Cubic Sc6Al2CO from first principles

The starting structure is a calculated one from the Alexandria database (agm004934833).

How was it computed?
Our DFT code relaxed the cell in r2SCAN, with our DFT code's soft PAW datasets, plane waves to 500 eV, Gaussian smearing of 0.1 eV. A copy was also relaxed with the hybrid HSE06 (our DFT code) and PBEsol (our DFT code).

Computing times, on virtual CPUs of a shared AMD EPYC server
Method | k-points | One run
r2SCAN (our DFT code) | 6×6×6 | 35 s on 1 CPU
PBEsol (our DFT code) | 6×6×6 | 18 s on 1 CPU
SCAN (VASP) | 6×6×6 | not given
TM (VASP) | 6×6×6 | not given
HSE06 (our DFT code) | 6×6×6 | 47 s on 4 CPUs
HSEsol (our DFT code) | 6×6×6 | 48 s on 4 CPUs
One run is the wall time to compute the 10-atom cell from scratch, at fixed geometry with those k-points, plus any analysis of its bands, orbitals and charges, which differs between methods.

The formation energy's elemental references include diamond-cubic C. The resistivity is only the part that phonons cause in a perfect, ordered crystal, by the Boltzmann equation with harmonic phonons and no thermal expansion. In tests, half of 74 compounds measured 1.1 to 2 times r2SCAN's value, or 1.2 to 2.1 times PBEsol's, in part from their defects. A quarter measured more, carbides often several times as much, and a few about a third less than was computed. Oxides are less sure: in IrO₂, both functionals give only about a quarter of a clean crystal's value. HSE06 tends to make a metal's bands too wide and its moments too large, so a GGA is often nearer to measurement.

Where are the atoms?
The crystal is cubic (Fm-3m). Its primitive cell in POSCAR format:
Sc6Al2CO
1.0
0 4.4343 4.4343
4.4343 0 4.4343
4.4343 4.4343 0
C O Al Sc
1 1 2 6
Direct
0 0 0
0.5 0.5 0.5
0.25 0.25 0.25
0.75 0.75 0.75
0.751 0.249 0.249
0.249 0.751 0.751
0.249 0.751 0.249
0.751 0.249 0.751
0.249 0.249 0.751
0.751 0.751 0.249

What does the calculation predict?
Property | r2SCAN | HSE06 | PBEsol
Formation energy (eV/atom) | −1.201 | −1.158 | −1.120
Volume per atom (Å³) | 17.44 | 17.39 | 17.03
Resistivity from phonons at 300 K (mean over directions), in μΩ cm | 25.2 | n/a | 22.2
Bulk modulus (GPa) | n/a | 108 | 108

It has no band gap in r2SCAN, and the states at the Fermi level are mainly Sc d. It has none in HSE06 or HSEsol either.

What is known of its stability?
At 0 K, r2SCAN finds no imaginary vibration in a supercell of 80 atoms.